Cubic MoFe4Au from first principles

The starting structure is a calculated one from the Alexandria database (agm003199315).

Method
PBEsol: plane-wave DFT (VASP), gave the structure
MACE-MPA-0: machine-learned potential, relaxed for itself

Computing times, on virtual CPUs of a shared Intel Xeon server
Method | k-points | One run
PBEsol (VASP) | 9×9×9 | not given
r2SCAN+SOC (VASP) | 9×9×9 | not given
r2SCAN (VASP) | 9×9×9 | not given
TM (VASP) | 9×9×9 | not given
HSE06 (VASP) | 8×8×8 | not given
MACE-MPA-0 | n/a | under 1 s on 1 CPU
PBEsol+DMFT (w2dynamics) | 12×12×12 | 12 min on 8 CPUs
One run is the wall time to compute the 6-atom cell from scratch, at fixed geometry with those k-points, plus any analysis of its bands, orbitals and charges, which differs between methods. HSE06 (VASP) takes its exact exchange from every second k-point along each axis. DMFT's k-points and times are for primitive cells, which can have fewer atoms, and one run covers its bands and all the iterations of its loop.

Bulk MoFe4Au was computed with parallel spins. At its relaxed geometry under PBEsol, one antiparallel start ends about 150 meV per magnetic atom higher, and no other order was tried.

Structure
The crystal is cubic (F-43m). Its primitive cell in POSCAR format:
MoFe4Au
1.0
-2.3498 -2.3498 3.3232
0 -4.6997 0
2.3498 -2.3498 3.3232
Fe Mo Au
4 1 1
Direct
0.3748 0.8755 0.3748
0.3748 0.3748 0.8755
0.3748 0.3748 0.3748
0.8755 0.3748 0.3748
0 0 0
0.75 0.75 0.75

Properties
Property | Method and value
Formation energy (eV/atom) | MACE-MPA-0 gives 0.077
Volume per atom (Å³) | MACE-MPA-0 gives 12.77
Bulk modulus (GPa) | MACE-MPA-0 gives 190

LDA in the program GPAW has no result, as it didn't converge within the allowed steps. Dynamical mean-field theory (PBEsol+DMFT in w2dynamics; U = 6.6 eV and J = 0.82 eV on Fe d; U = 3.2 eV and J = 0.53 eV on Mo d) describes the paramagnet at 600 K. Such results depend on U and J. The paramagnet is a metal whose quasiparticles are damped, so its mass enhancement is rough. It has a mass enhancement of 2.7 and unscreened d moments of up to 1.2 μB.

Stability
At 0 K, MACE-MPA-0 finds no imaginary vibration in a supercell of 48 atoms.